Trigonal KAgBrI from first principles

This crystal was derived from NaAgBrI (R3m; itself made from AgBr by substitution) by replacing Na by K.

Method
GPAW relaxed the cell in PBE, with GPAW's PBE PAW data sets, plane waves to 550 eV, Gaussian smearing of 0.02 eV. That geometry also served for MS2 (VASP). A copy was also relaxed with the machine-learned potential MACE-MPA-0.

Computing times, on virtual CPUs of a shared server
Method | k-points | One run
PBE (GPAW) | 8×8×8 | 3.3 min on 2 CPUs
MS2 (VASP) | 8×8×8 | not given
MACE-MPA-0 | n/a | under 1 s on 1 CPU
One run is the wall time to compute the 4-atom cell from scratch, at fixed geometry with those k-points, plus any analysis of its bands, orbitals and charges, which differs between methods.

A machine-learned potential finds that this structure, once disturbed, distorts and gains at least 51 meV per atom. Spin-orbit coupling is left out of the properties listed below, though the crystal holds I. The formation energy's elemental references include the Br2 molecule and the I2 molecule.

Properties
Property | Method and value
Band gap (eV) | PBE gives 2.13, MS2 gives 2.53
Formation energy (eV/atom) | PBE gives −1.001, MACE-MPA-0 gives −1.041
Volume per atom (Å³) | PBE gives 33.82, MACE-MPA-0 gives 33.76
Harmonic-mean electron mass (m_e) | PBE gives 0.286
Harmonic-mean hole mass (m_e) | PBE gives 0.88

In PBE the gap is indirect; the valence edge is mainly Ag d and I p; the conduction edge is mainly Ag s and I s.

Stability
At 0 K, MACE-MPA-0 finds it unstable against strain.

Structure
The crystal is trigonal (R3m). Its primitive cell in JSON:
{"lattice_angstrom": [[4.6012, 0.0, 0.0], [-2.3006, -3.9848, 0.0], [0.0, 2.6565, -7.3793]], "species": ["K", "Br", "Ag", "I"], "fractional": [[0.492, 0.9839, 0.4759], [0.7423, 0.4845, 0.2268], [0.9976, 0.9952, 0.9927], [0.2682, 0.5364, 0.8045]]}